Relaxed structures: TiSi2

One point defect at a time was put into TiSi2: Si vacancy; Ti vacancy. The perfect cell has 36 atoms. Its lattice was held, and the atoms relaxed.

A neutral Ti vacancy in TiSi2 (Fddd), 36-atom cell, relaxed in PBE (VASP):
{"group": "C222", "cell": {"a": 8.572, "b": 14.406, "c": 8.253}, "sites": [["Si", "4i", 0, 0, 0.1587], ["Si", "4j", 0, 0.5, 0.3395], ["Si", "4k", 0.25, 0.25, 0.5857], ["Si", "4k", 0.25, 0.25, 0.9134], ["Si", "8l", 0.0013, 0.333, 0.1651], ["Si", "8l", 0.0013, 0.1665, 0.6631], ["Si", "8l", 0.2415, 0.0775, 0.4216], ["Si", "8l", 0.25, 0.0833, 0.0914], ["Ti", "2b", 0, 0.5, 0], ["Ti", "4g", 0, 0.167, 0], ["Ti", "4h", 0, 0.3338, 0.5], ["Ti", "4k", 0.25, 0.25, 0.255], ["Ti", "8l", 0.2483, 0.4166, 0.7542]]}
